Relaxed structures: NiSi

The outermost plane of Ni on both faces of a (001) film of NiSi was replaced by Fe, Ir or Pt. The film has 16 atoms in its cell. They relaxed, at the in-plane lattice that an earlier step gave it.

A (001) film of NiSi, about 9 Å thick, with Fe for the outermost Ni, spin-polarized, relaxed in PBEsol:
16
Lattice="4.4682 0 0 0 4.4682 0 0 0 20.632" pbc="T T F"
Si 2.881 3.034 6.541
Fe 0.643 3.781 6.685
Si 0.648 1.566 7.153
Ni 2.871 0.698 7.494
Si 1.516 3.741 8.735
Ni 3.773 2.842 8.797
Si 3.786 0.657 9.598
Ni 1.557 1.555 9.7
Ni 0.677 3.789 10.932
Si 2.917 2.891 11.034
Ni 2.929 0.608 11.835
Si 0.718 1.507 11.897
Ni 3.831 2.932 13.138
Si 1.586 3.8 13.479
Fe 1.591 1.547 13.947
Si 3.821 0.8 14.09

A (001) film of NiSi, about 9 Å thick, with Pt for the outermost Ni, relaxed in PBEsol:
16
Lattice="4.4682 0 0 0 4.4682 0 0 0 20.632" pbc="T T F"
Si 2.928 2.916 6.385
Pt 0.679 3.842 6.533
Si 0.673 1.592 7.227
Ni 2.898 0.709 7.452
Ni 3.796 2.849 8.813
Si 1.604 3.756 8.788
Si 3.782 0.655 9.597
Ni 1.546 1.553 9.669
Si 2.921 2.889 11.035
Ni 0.688 3.787 10.963
Ni 2.906 0.615 11.819
Si 0.631 1.522 11.844
Ni 3.804 2.943 13.18
Si 1.561 3.826 13.405
Pt 1.555 1.608 14.099
Si 3.774 0.682 14.247
